Relaxed structures: AgCu6

In AgCu6, one Ag atom in 4 was replaced by Zn, In or Pt. All runs used one cell of 28 atoms, in which the atoms and the lattice relaxed.

AgCu6 (R-3), relaxed in HISS:
{"group": "R-3", "cell": {"a": 6.949, "c": 6.442}, "sites": [["Ag", "3a", 0, 0, 0], ["Cu", "18f", 0.0418, 0.2353, 0.6599]]}

AgCu6 (R-3), relaxed in HSE06:
{"group": "R-3", "cell": {"a": 6.95, "c": 6.448}, "sites": [["Ag", "3a", 0, 0, 0], ["Cu", "18f", 0.0417, 0.8065, 0.6598]]}

Zn substituting for Ag in AgCu6 (R-3), 1 in 4, relaxed in r2SCAN:
{"group": "R-3", "cell": {"a": 6.832, "c": 25.283}, "sites": [["Ag", "3b", 0, 0, 0.5], ["Ag", "6c", 0, 0, 0.25], ["Cu", "18f", 0.0404, 0.2349, 0.1644], ["Cu", "18f", 0.0408, 0.2319, 0.9164], ["Cu", "18f", 0.043, 0.2352, 0.4146], ["Cu", "18f", 0.046, 0.2417, 0.6652], ["Zn", "3a", 0, 0, 0]]}

Zn substituting for Ag in AgCu6 (R-3), 1 in 4, relaxed in PBEsol:
{"group": "R-3", "cell": {"a": 6.8, "c": 25.172}, "sites": [["Ag", "3b", 0, 0, 0.5], ["Ag", "6c", 0, 0, 0.25], ["Cu", "18f", 0.0409, 0.8059, 0.1646], ["Cu", "18f", 0.0413, 0.8089, 0.9164], ["Cu", "18f", 0.0433, 0.8079, 0.4147], ["Cu", "18f", 0.046, 0.8047, 0.6653], ["Zn", "3a", 0, 0, 0]]}

Zn substituting for Ag in AgCu6 (R-3), 1 in 4, relaxed in HSE06:
{"group": "R-3", "cell": {"a": 6.932, "c": 25.642}, "sites": [["Ag", "3b", 0, 0, 0.5], ["Ag", "6c", 0, 0, 0.2501], ["Cu", "18f", 0.0413, 0.235, 0.1647], ["Cu", "18f", 0.0415, 0.2323, 0.9165], ["Cu", "18f", 0.0436, 0.2355, 0.4148], ["Cu", "18f", 0.0463, 0.2412, 0.6653], ["Zn", "3a", 0, 0, 0]]}

In substituting for Ag in AgCu6 (R-3), 1 in 4, relaxed in r2SCAN:
{"group": "R-3", "cell": {"a": 6.875, "c": 25.527}, "sites": [["Ag", "3b", 0, 0, 0.5], ["Ag", "6c", 0, 0, 0.2502], ["Cu", "18f", 0.0391, 0.2325, 0.6645], ["Cu", "18f", 0.0408, 0.2366, 0.9139], ["Cu", "18f", 0.041, 0.2354, 0.4151], ["Cu", "18f", 0.0414, 0.235, 0.165], ["In", "3a", 0, 0, 0]]}

In substituting for Ag in AgCu6 (R-3), 1 in 4, relaxed in PBEsol:
{"group": "R-3", "cell": {"a": 6.844, "c": 25.393}, "sites": [["Ag", "3b", 0, 0, 0.5], ["Ag", "6c", 0, 0, 0.2501], ["Cu", "18f", 0.0393, 0.2325, 0.6646], ["Cu", "18f", 0.0413, 0.237, 0.914], ["Cu", "18f", 0.0415, 0.2356, 0.4152], ["Cu", "18f", 0.042, 0.2352, 0.1651], ["In", "3a", 0, 0, 0]]}

In substituting for Ag in AgCu6 (R-3), 1 in 4, relaxed in HSE06:
{"group": "R-3", "cell": {"a": 6.97, "c": 25.899}, "sites": [["Ag", "3b", 0, 0, 0.5], ["Ag", "6c", 0, 0, 0.2502], ["Cu", "18f", 0.0404, 0.8074, 0.6648], ["Cu", "18f", 0.0415, 0.8051, 0.9142], ["Cu", "18f", 0.0418, 0.8063, 0.4152], ["Cu", "18f", 0.0422, 0.8071, 0.1652], ["In", "3a", 0, 0, 0]]}

Pt substituting for Ag in AgCu6 (R-3), 1 in 4, relaxed in r2SCAN:
{"group": "R-3", "cell": {"a": 6.841, "c": 25.39}, "sites": [["Ag", "3b", 0, 0, 0.5], ["Ag", "6c", 0, 0, 0.2501], ["Cu", "18f", 0.0404, 0.2352, 0.1649], ["Cu", "18f", 0.0407, 0.2332, 0.9154], ["Cu", "18f", 0.0432, 0.2349, 0.4149], ["Cu", "18f", 0.0442, 0.2375, 0.6648], ["Pt", "3a", 0, 0, 0]]}

Pt substituting for Ag in AgCu6 (R-3), 1 in 4, relaxed in PBEsol:
{"group": "R-3", "cell": {"a": 6.81, "c": 25.264}, "sites": [["Ag", "3b", 0, 0, 0.5], ["Ag", "6c", 0, 0, 0.2501], ["Cu", "18f", 0.0409, 0.8055, 0.165], ["Cu", "18f", 0.0412, 0.8077, 0.9154], ["Cu", "18f", 0.0434, 0.8082, 0.415], ["Cu", "18f", 0.0444, 0.8069, 0.665], ["Pt", "3a", 0, 0, 0]]}

Pt substituting for Ag in AgCu6 (R-3), 1 in 4, relaxed in HISS:
{"group": "R-3", "cell": {"a": 6.93, "c": 25.717}, "sites": [["Ag", "3b", 0, 0, 0.5], ["Ag", "6c", 0, 0, 0.2501], ["Cu", "18f", 0.041, 0.2355, 0.1651], ["Cu", "18f", 0.0416, 0.2327, 0.9159], ["Cu", "18f", 0.0438, 0.235, 0.4151], ["Cu", "18f", 0.0463, 0.2388, 0.6651], ["Pt", "3a", 0, 0, 0]]}

Pt substituting for Ag in AgCu6 (R-3), 1 in 4, relaxed in HSE06:
{"group": "R-3", "cell": {"a": 6.934, "c": 25.732}, "sites": [["Ag", "3b", 0, 0, 0.5], ["Ag", "6c", 0, 0, 0.2501], ["Cu", "18f", 0.041, 0.8055, 0.1651], ["Cu", "18f", 0.0415, 0.8087, 0.9158], ["Cu", "18f", 0.0439, 0.8088, 0.4151], ["Cu", "18f", 0.046, 0.8074, 0.6651], ["Pt", "3a", 0, 0, 0]]}
